Orthorhombic PbTaP2Cl from first principles

The starting structure is that of SrTaNO2 (I4/mcm), with Sr replaced by Pb and N replaced by P and O replaced by equal parts of P and Cl in one ordered arrangement.

How was it computed?
Structure relaxed by PBEsol in the program VASP. Relaxed separately: the machine-learned potential PET-OMAD-S.

Computing times, on virtual CPUs of a shared server
Method | k-points | One run
PBEsol (VASP) | 6×6×6 | 3.4 min on 2 CPUs
PET-OMAD-S | n/a | under 1 s on 1 CPU
One run is the wall time to compute the 10-atom cell from scratch, at fixed geometry with those k-points, plus any analysis of its bands, orbitals and charges, which differs between methods.

A machine-learned potential finds that this structure, once disturbed, distorts and gains at least 48 meV per atom. The formation energy's elemental references include orthorhombic P.

Where are the atoms?
The crystal is orthorhombic (Ima2). Its primitive cell in fractional coordinates:
a, b, c = 6.865, 6.865, 6.865 Å; α, β, γ = 87.44°, 121.36°, 121.61°
P 0.2598 0.7598 0.5
P 0.2598 0.2598 0
P 0.7878 0.3237 0.9641
P 0.3596 0.8237 0.0359
Cl 0.1015 0.1856 0.416
Cl 0.7696 0.6856 0.584
Ta 0.2867 0.5489 0.2378
Ta 0.3111 0.0489 0.7622
Pb 0.6821 0.1821 0.5
Pb 0.6821 0.6821 0

Ta has 2 Cl at 2.50 to 2.71 and 4 P at 2.29 to 2.50 Å.

What does the calculation predict?
Property | Method and value
Formation energy (eV/atom) | PBEsol gives −0.318, PET-OMAD-S gives −0.309
Volume per atom (Å³) | PBEsol gives 22.34, PET-OMAD-S gives 22.48

It has no band gap in PBEsol.

What is known of its stability?
At 0 K, PET-OMAD-S finds it unstable, with imaginary vibration at the zone centre (down to 99i cm⁻¹).